Relaxed structures: Al2PSb

Biaxial strain was applied to Al2PSb in the (10-10) plane. Positive strain is tensile. Indices refer to the conventional cell of the ordered crystal (R3m). The atoms and the rest of the lattice relaxed, so that the only stress is the imposed one.

Al2PSb (R3m), -0.5% biaxial strain in the (10-10) plane, relaxed in PBEsol (VASP):
{"group": "Cm", "cell": {"a": 7.136, "b": 4.085, "c": 7.129, "beta": 109.65}, "sites": [["Al", "2a", 0.0079, 0, 0.0253], ["Al", "2a", 0.492, 0, 0.4763], ["P", "2a", 0.1262, 0, 0.3776], ["Sb", "2a", 0.1239, 0.5, 0.8708]]}

Al2PSb (R3m), -1% biaxial strain in the (10-10) plane, relaxed in PBEsol (VASP):
{"group": "Cm", "cell": {"a": 7.162, "b": 4.065, "c": 7.106, "beta": 109.94}, "sites": [["Al", "2a", 0.0082, 0.5, 0.5242], ["Al", "2a", 0.4927, 0.5, 0.9749], ["P", "2a", 0.3732, 0.5, 0.6218], ["Sb", "2a", 0.3759, 0, 0.1291]]}

Al2PSb (R3m), -1.5% biaxial strain in the (10-10) plane, relaxed in PBEsol (VASP):
{"group": "Cm", "cell": {"a": 7.188, "b": 4.044, "c": 7.083, "beta": 110.24}, "sites": [["Al", "2a", 0.0085, 0.5, 0.5247], ["Al", "2a", 0.4933, 0.5, 0.9751], ["P", "2a", 0.3726, 0.5, 0.6212], ["Sb", "2a", 0.3756, 0, 0.129]]}

Al2PSb (R3m), -1.5% biaxial strain in the (10-10) plane, other dimensions held, relaxed in PBEsol (VASP):
{"group": "Cm", "cell": {"a": 7.111, "b": 4.044, "c": 7.056, "beta": 109.63}, "sites": [["Al", "2a", 0.0087, 0.5, 0.5245], ["Al", "2a", 0.4925, 0.5, 0.9745], ["P", "2a", 0.3731, 0.5, 0.6213], ["Sb", "2a", 0.3756, 0, 0.1297]]}
